Ta3Pt (Pm-3n)

The starting structure is a calculated one from the Alexandria database (agm002189752).

We optimised the atoms and lattice with plane-wave r2SCAN in our DFT code, keeping the symmetry. For comparison we relaxed it with the hybrid HSE06 (our DFT code), PBEsol (our DFT code) and the hybrid HISS+SOC (our DFT code).

Computing times, on virtual CPUs of a shared AMD EPYC server
Method | k-points | One run
r2SCAN (our DFT code) | 7×7×7 | 26 s on 1 CPU
PBEsol (our DFT code) | 7×7×7 | 12 s on 1 CPU
r2SCAN-L (VASP) | 7×7×7 | not given
MS2 (VASP) | 7×7×7 | not given
HISS+SOC (our DFT code) | 6×6×6 | 99 s on 16 CPUs
HSE06 (our DFT code) | 6×6×6 | 48 s on 4 CPUs
One run is the wall time to compute the 8-atom cell from scratch, at fixed geometry with those k-points, plus any analysis of its bands, orbitals and charges, which differs between methods.

HSE06 tends to make a metal's bands too wide and its moments too large, so a GGA is often nearer to measurement. HISS+SOC tends to make a metal's bands too wide and its moments too large, so a GGA is often nearer to measurement. HISS is a doubly range-separated hybrid on PBE, with exact exchange only at middle range. The density of states is a broadened average over interpolated bands, and can be 20% or more from the value at the Fermi level itself.

The crystal is cubic (Pm-3n). Its primitive cell in POSCAR format:
Ta3Pt
1.0
5.164 0 0
0 5.164 0
0 0 5.164
Ta Pt
6 2
Direct
0.25 0 0.5
0.75 0 0.5
0.5 0.75 0
0.5 0.25 0
0 0.5 0.75
0 0.5 0.25
0 0 0
0.5 0.5 0.5

Property | r2SCAN | HSE06 | PBEsol | HISS+SOC
Formation energy (eV/atom) | −0.456 | −0.508 | −0.426 | n/a
Volume per atom (Å³) | 17.21 | 17.20 | 16.93 | 17.08
Bulk modulus (GPa) | n/a | 244 | 242 | n/a
Density of states at E_F (states/eV per atom) | 1.12 | 0.91 | 1.18 | 0.75
Shear modulus (GPa) | n/a | 117 | 101 | n/a
Debye temperature from elasticity (K) | n/a | 329 | 307 | n/a
Highest phonon at Γ (cm⁻¹) | n/a | 272 | 233 | n/a

It has no band gap in r2SCAN, and the states at the Fermi level are mainly Ta d. It has none in HISS+SOC or HSE06 either. The force field EAM disagrees on the shear modulus, giving 51 GPa. The machine-learned potential MACE-MPA-0 disagrees on the highest TO phonon at Γ, giving 146 cm⁻¹.

At 0 K, r2SCAN finds no imaginary vibration in a supercell of 64 atoms.